Relaxed structures: Ti3CN2

One point defect at a time was put into Ti3CN2: C vacancy; Ti vacancy (site 1 of 3); H interstitial. The perfect cell has 48 atoms. Its lattice was held, and the atoms relaxed.

Ti3CN2 (P-3m1), relaxed in PBEsol (Quantum ESPRESSO):
{"group": "P-3m1", "cell": {"a": 2.993, "c": 14.677}, "sites": [["C", "2d", "1/3", "2/3", 0.8323], ["N", "1a", 0, 0, 0], ["N", "1b", 0, 0, 0.5], ["N", "2d", "1/3", "2/3", 0.336], ["Ti", "2c", 0, 0, 0.2507], ["Ti", "2d", "1/3", "2/3", 0.0844], ["Ti", "2d", "1/3", "2/3", 0.582]]}

A neutral C vacancy in Ti3CN2 (P-3m1), 48-atom cell, relaxed in PBEsol (Quantum ESPRESSO):
{"group": "P3m1", "cell": {"a": 5.986, "c": 14.677}, "sites": [["C", "1c", "2/3", "1/3", 0.8325], ["C", "3d", 0.0001, 0.5001, 0.1676], ["C", "3d", 0.1665, 0.3329, 0.8325], ["N", "1a", 0, 0, 0.664], ["N", "1b", "1/3", "2/3", 0.0019], ["N", "1b", "1/3", "2/3", 0.4995], ["N", "1c", "2/3", "1/3", 0.334], ["N", "3d", 0, 0.5, 0.6641], ["N", "3d", 0.1659, 0.3317, 0.3354], ["N", "3d", 0.3318, 0.1659, 0.0006], ["N", "3d", 0.3331, 0.1665, 0.4998], ["Ti", "1a", 0, 0, 0.4176], ["Ti", "1a", 0, 0, 0.9164], ["Ti", "1b", "1/3", "2/3", 0.2487], ["Ti", "1b", "1/3", "2/3", 0.7488], ["Ti", "1c", "2/3", "1/3", 0.0862], ["Ti", "1c", "2/3", "1/3", 0.5822], ["Ti", "3d", 0.0012, 0.5006, 0.417], ["Ti", "3d", 0.1665, 0.3331, 0.5822], ["Ti", "3d", 0.1719, 0.3437, 0.0812], ["Ti", "3d", 0.3335, 0.1668, 0.7495], ["Ti", "3d", 0.344, 0.172, 0.2542], ["Ti", "3d", 0.5007, 0.0013, 0.9161]]}

A neutral Ti vacancy (site 1 of 3) in Ti3CN2 (P-3m1), 48-atom cell, relaxed in PBEsol (Quantum ESPRESSO):
{"group": "P3m1", "cell": {"a": 5.986, "c": 14.677}, "sites": [["C", "1a", 0, 0, 0.169], ["C", "1c", "2/3", "1/3", 0.8322], ["C", "3d", 0.1666, 0.3333, 0.8321], ["C", "3d", 0.5009, 0.0019, 0.1682], ["N", "1a", 0, 0, 0.6625], ["N", "1b", "1/3", "2/3", 0.0001], ["N", "1b", "1/3", "2/3", 0.4988], ["N", "1c", "2/3", "1/3", 0.3369], ["N", "3d", 0.0021, 0.5011, 0.6632], ["N", "3d", 0.1724, 0.3448, 0.3344], ["N", "3d", 0.3332, 0.1666, 0.0004], ["N", "3d", 0.3451, 0.1725, 0.5026], ["Ti", "1a", 0, 0, 0.9154], ["Ti", "1b", "1/3", "2/3", 0.2491], ["Ti", "1b", "1/3", "2/3", 0.7477], ["Ti", "1c", "2/3", "1/3", 0.0857], ["Ti", "1c", "2/3", "1/3", 0.5859], ["Ti", "3d", 0.0001, 0.5, 0.9154], ["Ti", "3d", 0.0023, 0.5011, 0.4166], ["Ti", "3d", 0.1631, 0.3262, 0.5778], ["Ti", "3d", 0.1664, 0.3328, 0.0851], ["Ti", "3d", 0.3283, 0.1641, 0.255], ["Ti", "3d", 0.3326, 0.1663, 0.7488]]}

A neutral H interstitial in Ti3CN2 (P-3m1), 48-atom cell, relaxed in PBEsol (Quantum ESPRESSO):
49
Lattice="5.9862 0 0 -2.9931 5.1842 0 0 0 14.6771" pbc="T T T"
N 1.483 2.586 0.021
N 4.478 2.585 0.026
N -0.012 5.175 0.021
N 2.981 5.177 0.013
Ti -0.015 3.448 1.249
Ti 1.479 0.854 1.258
Ti 4.477 0.851 1.263
Ti 2.976 3.452 1.263
C -0.016 1.719 2.476
C 2.977 1.719 2.476
C -1.512 4.311 2.476
C 1.48 4.311 2.478
Ti 1.479 2.581 3.69
Ti 4.473 2.583 3.692
Ti -0.018 5.175 3.69
Ti 2.976 5.174 3.692
N 1.479 0.854 4.936
N 4.47 0.854 4.94
N -0.021 3.444 4.942
N 2.974 3.444 4.94
Ti -0.014 1.707 6.138
Ti 2.97 1.715 6.14
Ti -1.522 4.318 6.138
Ti 1.476 4.308 6.138
N 1.476 2.577 7.337
N 4.465 2.578 7.338
N -0.023 5.174 7.337
N 2.974 5.173 7.336
Ti 4.474 0.839 8.543
Ti 1.475 0.852 8.543
Ti -0.027 3.44 8.524
Ti 2.964 3.455 8.543
N -0.03 1.717 9.741
N 2.97 1.715 9.735
N -1.522 4.3 9.741
N 1.472 4.306 9.736
Ti 1.432 2.64 10.955
Ti 4.461 2.575 10.998
Ti 0.009 5.104 10.955
Ti 2.966 5.169 10.992
H 2.417 1.396 11.87
C 1.452 0.838 12.227
C 4.474 0.851 12.226
C -0.024 3.442 12.226
C 2.974 3.449 12.226
Ti 1.487 4.315 13.447
Ti -0.022 1.73 13.453
Ti 3.016 1.742 13.535
Ti -1.505 4.3 13.453
